Relaxed structures: InAlN2

In InAlN2 at 1.5 GPa, every In atom was replaced by Sc, Ga or Y. Each began in the structure of InAlN2, and the atoms and the lattice relaxed at 1.5 GPa within its symmetry.

ScAlN2 (R3m), at 1.5 GPa, relaxed in PBEsol (VASP):
{"group": "R3m", "cell": {"a": 3.24, "c": 16.161}, "sites": [["Al", "3a", 0, 0, 0.499], ["N", "3a", 0, 0, 0.3821], ["N", "3a", 0, 0, 0.8689], ["Sc", "3a", 0, 0, 0.0001]]}

YAlN2 (R3m), at 1.5 GPa, relaxed in PBEsol (VASP):
{"group": "R3m", "cell": {"a": 3.363, "c": 17.026}, "sites": [["Al", "3a", 0, 0, 0.4978], ["N", "3a", 0, 0, 0.3875], ["N", "3a", 0, 0, 0.8649], ["Y", "3a", 0, 0, 0.9999]]}
